Relaxed structures: Ge5C3

A uniaxial stress strained Ge5C3 along [001]. Positive strain is tensile. The atoms and the rest of the lattice relaxed, so that the only stress is the imposed one.

Ge5C3 (P-43m), relaxed in LDA (CP2K):
{"group": "P-43m", "cell": {"a": 4.787}, "sites": [["C", "3d", 0, 0, 0.5], ["Ge", "1b", 0.5, 0.5, 0.5], ["Ge", "4e", 0.2317, 0.2317, 0.2317]]}

Ge5C3 (P-43m), -2% uniaxial strain along [001], relaxed in PBE (GPAW):
{"group": "P-42m", "cell": {"a": 4.944, "c": 4.819}, "sites": [["C", "1c", 0, 0, 0.5], ["C", "2e", 0, 0.5, 0], ["Ge", "1b", 0.5, 0.5, 0.5], ["Ge", "4n", 0.2308, 0.2308, 0.231]]}

Ge5C3 (P-43m), -1% uniaxial strain along [001], relaxed in PBE (GPAW):
{"group": "P-42m", "cell": {"a": 4.931, "c": 4.868}, "sites": [["C", "1c", 0, 0, 0.5], ["C", "2e", 0, 0.5, 0], ["Ge", "1b", 0.5, 0.5, 0.5], ["Ge", "4n", 0.2309, 0.2309, 0.231]]}

Ge5C3 (P-43m), +1% uniaxial strain along [001], relaxed in PBE (GPAW):
{"group": "P-42m", "cell": {"a": 4.905, "c": 4.966}, "sites": [["C", "1c", 0, 0, 0.5], ["C", "2e", 0, 0.5, 0], ["Ge", "1b", 0.5, 0.5, 0.5], ["Ge", "4n", 0.231, 0.231, 0.2309]]}

Ge5C3 (P-43m), +2% uniaxial strain along [001], relaxed in PBE (GPAW):
{"group": "P-42m", "cell": {"a": 4.893, "c": 5.015}, "sites": [["C", "1c", 0, 0, 0.5], ["C", "2e", 0, 0.5, 0], ["Ge", "1b", 0.5, 0.5, 0.5], ["Ge", "4n", 0.2311, 0.2311, 0.2309]]}

Ge5C3 (P-43m), +2% uniaxial strain along [001], relaxed in PBEsol (VASP):
{"group": "P-42m", "cell": {"a": 4.83, "c": 4.951}, "sites": [["C", "1c", 0, 0, 0.5], ["C", "2e", 0, 0.5, 0], ["Ge", "1b", 0.5, 0.5, 0.5], ["Ge", "4n", 0.231, 0.231, 0.2308]]}

Ge5C3 (P-43m), +2% uniaxial strain along [001], relaxed in r2SCAN (VASP):
{"group": "P-42m", "cell": {"a": 4.843, "c": 4.963}, "sites": [["C", "1c", 0, 0, 0.5], ["C", "2e", 0, 0.5, 0], ["Ge", "1b", 0.5, 0.5, 0.5], ["Ge", "4n", 0.2316, 0.2316, 0.2314]]}

Ge5C3 (P-43m), +2% uniaxial strain along [001], relaxed in LDA (CP2K):
{"group": "P-42m", "cell": {"a": 4.764, "c": 4.882}, "sites": [["C", "1c", 0, 0, 0.5], ["C", "2e", 0, 0.5, 0], ["Ge", "1b", 0.5, 0.5, 0.5], ["Ge", "4n", 0.2318, 0.2318, 0.2316]]}

Ge5C3 (P-43m), +2% uniaxial strain along [001], other dimensions held, relaxed in PBE (GPAW):
{"group": "P-42m", "cell": {"a": 4.917, "c": 5.015}, "sites": [["C", "1c", 0, 0, 0.5], ["C", "2e", 0, 0.5, 0], ["Ge", "1b", 0.5, 0.5, 0.5], ["Ge", "4n", 0.2312, 0.2312, 0.231]]}
